Orthorhombic Mn2FeAl from first principles

The starting structure is a calculated one from the Alexandria database (agm004215819).

Our DFT code relaxed the cell in PBEsol, with our DFT code's soft PAW datasets, plane waves to 420 eV, Gaussian smearing of 0.1 eV. That geometry also served for mTASK (VASP). A copy was also relaxed with the machine-learned potential PET-OMat-S.

Computing times, on virtual CPUs of a shared AMD EPYC server
Method | k-points | One run
PBEsol (our DFT code) | 14×10×10 | 86 s on 1 CPU
mTASK (VASP) | 14×10×10 | not given
HSE06 (VASP) | 12×8×8 | not given
RPA@PBEsol (VASP) | n/a | not given
PET-OMat-S | n/a | under 1 s on 1 CPU
PBEsol+DMFT (w2dynamics) | 18×14×14 | not given
One run is the wall time to compute the 4-atom cell from scratch, at fixed geometry with those k-points, plus any analysis of its bands, orbitals and charges, which differs between methods. HSE06 (VASP) takes its exact exchange from every second k-point along each axis. The RPA's time for a cell covers about twenty starts of its program, on the primitive cell and several k-meshes, which count as one run. DMFT's k-points and times are for primitive cells, which can have fewer atoms, and one run covers its bands and all the iterations of its loop.

The formation energy's elemental references include antiferromagnetic fcc Mn. The Fermi velocity is from interpolated bands, which at times puts it 10 to 20% too low. mTASK is a more strongly nonlocal form of the meta-GGA TASK, made for the gaps of low-dimensional materials. The density of states is a broadened average over interpolated bands, and can be 20% or more from the value at the Fermi level itself. Bulk Mn2FeAl was computed with parallel spins. At its relaxed geometry under PBEsol, one antiparallel start ends about 35 meV per magnetic atom higher, and no other order was tried.

{"space_group": "Pmmm (No. 47)", "abc_angstrom": [2.89, 3.885, 4.036], "angles": [90, 90, 90], "sites": [["Al", "1g", 0, 0.5, 0.5], ["Mn", "1a", 0, 0, 0], ["Mn", "1f", 0.5, 0.5, 0], ["Fe", "1d", 0.5, 0, 0.5]]}

Property | Method and value
Formation energy (eV/atom) | PET-OMat-S gives −0.127
Spin moment per atom (μB) | mTASK gives 2.32
Volume per atom (Å³) | PET-OMat-S gives 11.80
Bulk modulus (GPa) | PET-OMat-S gives 98
Density of states at E_F (states/eV per atom) | mTASK gives 0.50
Mean Fermi velocity (10⁵ m/s) | mTASK gives 4.2

PBEsol in the program GPAW has no result, as it didn't converge within the allowed steps. r2SCAN in our DFT code has no result, as it relaxes the parent to another structure. Dynamical mean-field theory (PBEsol+DMFT in w2dynamics; U = 6.6 eV and J = 0.82 eV on Fe d; U = 6 eV and J = 0.76 eV on Mn d) describes the paramagnet at 600 K. Such results depend on U and J. The paramagnet is a metal whose quasiparticles are damped, so its mass enhancement is rough. It has a mass enhancement of 3.6 and unscreened d moments of up to 2.0 μB.

At 0 K, PBEsol finds no imaginary vibration at the zone centre. The RPA's numerical error is about 5 meV per atom in a crystal with a clear gap and 15 in one without (40 in a magnetic metal), or at times three times that, so it doesn't resolve smaller differences. Its formation energies count from magnetic elements whose own energies can be 0.1 to 0.2 eV per atom off. In RPA@PBEsol (VASP), at the PBEsol geometry and so with some strain energy, this crystal's formation energy from the elements is −0.117 eV/atom.